Relaxed structures: Sn3N4

In Sn3N4, one Sn atom in 12 (site 1 of 2) was replaced by Al, Ga or Bi. All runs used one cell of 28 atoms, in which the atoms and the lattice relaxed.

Al substituting for Sn (site 1 of 2) in Sn3N4 (P31c), 1 in 12, spin-polarized, relaxed in PBEsol:
28
Lattice="0.0217 -0.0091 -6.5241 4.5149 -7.8251 -0.0257 -4.5366 -7.8376 0.0041" pbc="T T T"
N -1.228 -12.743 -6.495
N 0.018 -15.533 -6.38
Al 0.401 -13.678 -6.404
Sn 2.646 -8.433 -6.352
Sn -3.032 -9.132 -6.348
N 0.027 -5.216 -5.514
Sn -0.334 -7.167 -5.066
Sn 1.908 -4.525 -5.082
Sn -1.56 -4.006 -5.073
N -3.031 -5.436 -4.901
N 1.416 -2.554 -4.771
N 1.596 -7.798 -4.746
N -1.29 -7.463 -3.283
N 2.598 -5.163 -3.264
N -1.346 -3.056 -3.272
Sn 2.585 -7.183 -3.08
Sn -3.058 -6.445 -3.109
Sn 0.414 -2.046 -3.077
N -0.003 -0.037 -3.094
N 0.007 -10.445 -2.27
Sn 1.844 -11.171 -1.78
Sn -0.356 -8.499 -1.808
Sn -1.474 -11.741 -1.739
N 1.231 -13.115 -1.477
N -2.957 -10.313 -1.483
N 1.575 -7.87 -1.481
N 2.694 -10.458 -0.063
N -1.259 -8.193 -0.015

Ga substituting for Sn (site 1 of 2) in Sn3N4 (P31c), 1 in 12, spin-polarized, relaxed in PBEsol:
28
Lattice="0.0159 -0.0065 -6.5367 4.5205 -7.8522 -0.0188 -4.5395 -7.8632 0.0032" pbc="T T T"
N -1.277 -12.793 -6.526
N 0.013 -15.626 -6.387
Ga 0.404 -13.732 -6.399
Sn -3.025 -9.178 -6.355
Sn 2.632 -8.464 -6.363
N 0.019 -5.226 -5.514
Sn -0.342 -7.179 -5.073
Sn 1.899 -4.541 -5.079
Sn -1.556 -4 -5.077
N -3.009 -5.442 -4.879
N 1.593 -7.804 -4.759
N 1.419 -2.565 -4.771
N -1.291 -7.497 -3.288
N 2.605 -5.186 -3.272
N -1.347 -3.043 -3.278
Sn 2.587 -7.208 -3.087
Sn -3.056 -6.478 -3.107
Sn 0.418 -2.042 -3.078
N -0.004 -0.033 -3.099
N 0.005 -10.476 -2.263
Sn -1.476 -11.778 -1.753
Sn 1.847 -11.195 -1.782
Sn -0.356 -8.528 -1.808
N 1.24 -13.14 -1.499
N -2.956 -10.348 -1.488
N 1.58 -7.909 -1.49
N 2.677 -10.493 -0.05
N -1.261 -8.21 -0.015

Bi substituting for Sn (site 1 of 2) in Sn3N4 (P31c), 1 in 12, spin-polarized, relaxed in PBEsol:
28
Lattice="-0.0372 -0.0182 -6.5955 4.5748 -7.9624 0.004 -4.5789 -7.9647 -0.0476" pbc="T T T"
N 2.53 -10.717 -6.574
N -1.315 -8.326 -6.617
Sn -3.07 -9.387 -6.466
Sn 2.586 -8.685 -6.45
Bi 0.347 -13.958 -6.29
N -0.08 -5.344 -5.508
Sn -0.35 -7.326 -5.117
Sn 1.783 -4.649 -5.09
Sn -1.533 -3.99 -5.043
N 1.647 -7.791 -4.882
N 1.251 -2.668 -4.844
N 1.494 -13.227 -4.575
N -4.561 -7.916 -3.454
N -1.297 -7.705 -3.332
N 2.599 -5.285 -3.315
N -1.36 -2.949 -3.281
Sn 2.635 -7.331 -3.137
Sn -3.013 -6.62 -3.054
Sn 0.409 -1.949 -3.113
N 0.013 -10.66 -2.252
Sn -1.551 -11.909 -1.891
Sn 1.876 -11.343 -1.803
Sn -0.348 -8.703 -1.824
N -2.929 -10.401 -1.635
N 1.623 -8.134 -1.569
N 1.43 -13.331 -1.463
N -0.013 -0.118 -0.192
N -1.439 -12.841 -0.07
